Relaxed structures: Hf3Pd2CuZn3

The amount of In in Hf3Pd2CuZn3 was varied, by putting it in place of one Zn atom in cells of 27 and 18 atoms. In each cell the atoms and the lattice relaxed.

Hf3Pd2CuZn3 (P-62m), relaxed in PBEsol (VASP):
{"group": "P-62m", "cell": {"a": 7.049, "c": 3.376}, "sites": [["Cu", "1a", 0, 0, 0], ["Hf", "3f", 0, 0.3995, 0], ["Pd", "2d", "1/3", "2/3", 0.5], ["Zn", "3g", 0, 0.7427, 0.5]]}

In substituting for Zn in Hf3Pd2CuZn3 (P-62m), 11.1% In, relaxed in r2SCAN (VASP):
27
Lattice="7.1902 0 3.3637 -3.5939 6.2078 3.3612 -3.5939 -6.2078 3.3612" pbc="T T T"
Cu 0.061 0 0.151
Cu -0.037 0 3.34
Hf -1.477 -2.454 3.364
Hf 2.799 0 3.368
Hf -1.477 2.454 3.364
Pd -0.013 -4.126 5.016
Pd 3.598 -2.07 5.007
Zn 0.939 -1.627 4.97
Zn -1.871 0 5.045
Zn 5.3 0 5.035
Zn 0.939 1.627 4.97
Pd 3.598 2.07 5.007
Pd -0.013 4.126 5.016
Zn -2.668 -4.558 5.086
Pd -3.608 -2.05 5.103
Pd -3.608 2.05 5.103
Zn -2.668 4.558 5.086
Cu 0.102 0 6.601
Hf -1.393 -2.51 6.689
Hf -4.38 0 6.728
Hf 2.899 0 6.722
Hf -1.393 2.51 6.689
Hf 2.173 -3.628 6.751
Hf 2.173 3.628 6.751
Zn 0.912 -1.571 8.432
In -1.763 0 8.423
Zn 0.912 1.571 8.432

In substituting for Zn in Hf3Pd2CuZn3 (P-62m), 11.1% In, relaxed in PBEsol (VASP):
27
Lattice="7.155 0 3.3312 -3.5765 6.1803 3.3291 -3.5765 -6.1803 3.3291" pbc="T T T"
Cu 0.058 0 0.162
Hf -1.468 -2.43 3.331
Cu -0.038 0 3.3
Hf 2.773 0 3.331
Hf -1.468 2.43 3.331
Zn 0.943 -1.634 4.917
Zn 0.943 1.634 4.917
Zn -2.646 -4.518 5.042
Pd -0.011 -4.107 4.966
Pd 3.579 -2.062 4.954
Zn -1.877 0 4.993
Zn 5.252 0 4.982
Pd 3.579 2.062 4.954
Pd -0.011 4.107 4.966
Zn -2.646 4.518 5.042
Pd -3.592 -2.037 5.061
Pd -3.592 2.037 5.061
Cu 0.099 0 6.535
Hf -1.374 -2.482 6.624
Hf -1.374 2.482 6.624
Hf 2.173 -3.619 6.687
Hf -4.372 0 6.67
Hf 2.869 0 6.656
Hf 2.173 3.619 6.687
In -1.765 0 8.348
Zn 0.911 -1.572 8.354
Zn 0.911 1.572 8.354

In substituting for Zn in Hf3Pd2CuZn3 (P-62m), 16.7% In, relaxed in r2SCAN (VASP):
{"group": "Amm2", "cell": {"a": 6.583, "b": 12.59, "c": 7.289}, "sites": [["Cu", "4c", 0.2784, 0, 0.0072], ["Hf", "4c", 0.253, 0, 0.3867], ["Hf", "8f", 0.2531, 0.2018, 0.804], ["In", "2a", 0, 0, 0.7515], ["Pd", "4d", 0, 0.1674, 0.4969], ["Pd", "4e", 0.5, 0.1652, 0.4998], ["Zn", "2b", 0.5, 0, 0.7291], ["Zn", "4d", 0, 0.1276, 0.1266], ["Zn", "4e", 0.5, 0.1373, 0.1344]]}

In substituting for Zn in Hf3Pd2CuZn3 (P-62m), 16.7% In, relaxed in PBEsol (VASP):
{"group": "Amm2", "cell": {"a": 6.526, "b": 12.523, "c": 7.245}, "sites": [["Cu", "4c", 0.278, 0, 0.0071], ["Hf", "4c", 0.2529, 0, 0.386], ["Hf", "8f", 0.2531, 0.201, 0.8045], ["In", "2a", 0, 0, 0.7497], ["Pd", "4d", 0, 0.1674, 0.4968], ["Pd", "4e", 0.5, 0.1652, 0.4998], ["Zn", "2b", 0.5, 0, 0.7277], ["Zn", "4d", 0, 0.1286, 0.1272], ["Zn", "4e", 0.5, 0.1381, 0.1351]]}
